Crystal record: SrLa2Fe2O7 (I4mm)

The starting structure is Materials Project mp-1217886.

Method
VASP relaxed the atoms and the lattice in PBE+U, with PBE PAW potentials (O, Fe_pv, Sr_sv, La), a 520 eV cutoff, Gaussian smearing of 0.05 eV, U = 5.3 eV on Fe d and 4×4×4 k-points along the computed cell's own vectors. r2SCAN was run once at that geometry, with no U, from the same starting spins. The spins are collinear and spin–orbit coupling is left out, so no moment has an orbital part. An atom's moment is the part within a sphere round it, so the atoms' moments needn't add up to the cell's. In a test, such moments on V to Ni lay typically 0.2 to 0.4 μB from measured ordered moments. In a test, a search of spin orders like the one below ended with antiparallel spins for three in four known antiferromagnets, and with parallel ones for seven in eight ferromagnets.

Computing times, on virtual CPUs of a shared Intel Xeon server
Method | k-points | Work | Runs | Total CPU time
PBE+U (VASP) | 4×4×4 | 1 cell of 24 atoms, relaxed | 8 | 4.6 h
r2SCAN (VASP) | 4×4×4 | 1 cell of 24 atoms, fixed geometry | 1 | 2.7 h
A total includes any relaxation, mostly from another method's geometry, and further runs for band edges, spin states, other properties or references, whose cells and meshes can differ.

A machine-learned potential finds that the relaxed structure, once disturbed, distorts and gains about 28 meV per atom or more. The PBE+U formation energy is against the pure elements, each relaxed by the same method but with no U on Fe. It includes the fitted corrections of Wang et al. (2021) that the Materials Project uses: −0.687 eV for each O and −2.256 eV for each Fe. In a test on known compounds, such values lay typically 0.05 eV per atom from measured enthalpies, and over 0.18 in one case of ten. It doesn't show whether the crystal is stable against other compounds.

Structure
The crystal is tetragonal (I4mm). Its 24-atom cell in POSCAR format:
SrLa2Fe2O7
1.0
3.9323 3.9323 0
-3.9323 3.9323 0
-1.9662 1.9662 10.2446
O Fe Sr La
14 4 2 4
Direct
0.25 0.8491 0.8018
0.75 0.8491 0.8018
0.75 0.1576 0.1848
0.25 0.1576 0.1848
0.5 0.6991 0.6017
0.5 0.2972 0.4056
0.5 0.5003 0.9993
0.75 0.3491 0.8018
0.25 0.3491 0.8018
0.25 0.6576 0.1848
0.75 0.6576 0.1848
0 0.1991 0.6017
0 0.7972 0.4056
0 0.0003 0.9993
0.5 0.5966 0.8068
0.5 0.3999 0.2001
0 0.0966 0.8068
0 0.8999 0.2001
0.5 0.8167 0.3666
0 0.3167 0.3666
0.5 0.1826 0.6348
0.5 0.994 0.0119
0 0.6826 0.6348
0 0.494 0.0119

Spin moments in μB, in the same order of atoms:
PBE+U: 0.00 0.00 0.00 0.00 0.07 −0.08 0.02 0.00 0.00 0.00 0.00 −0.07 0.08 −0.02 4.18 −4.19 −4.18 4.19 0.00 0.00 −0.01 0.00 0.01 0.00
r2SCAN: 0.00 0.00 0.00 0.00 0.09 −0.10 0.03 0.00 0.00 0.00 0.00 −0.09 0.10 −0.03 3.96 −3.97 −3.96 3.97 0.00 0.00 −0.01 0.00 0.01 0.00

Results
Net spin moment of the 24-atom cell: PBE+U gives 0.00 μB, r2SCAN gives 0.00 μB
Formation energy: PBE+U gives −2.881 eV/atom
Volume: PBE+U gives 13.20 Å³ per atom

In PBE+U the state given has antiparallel spins that cancel, and a gap at the computed k-points. Its spins started with sizes of 5 μB on Fe. The cell was doubled to hold this order. The crystal was first relaxed from a start with parallel spins, and two other patterns of signs were then tried at that geometry. The lower lay 228 meV per atom of Fe below the first state, so it was relaxed in its turn and is the one given. The first had parallel spins, with a net moment of 20.00 μB for this cell. An order that wasn't tried may lie lower. The relaxation kept the symmetry of the atoms and their starting spins. Any distortions of under 0.02 Å were then averaged out.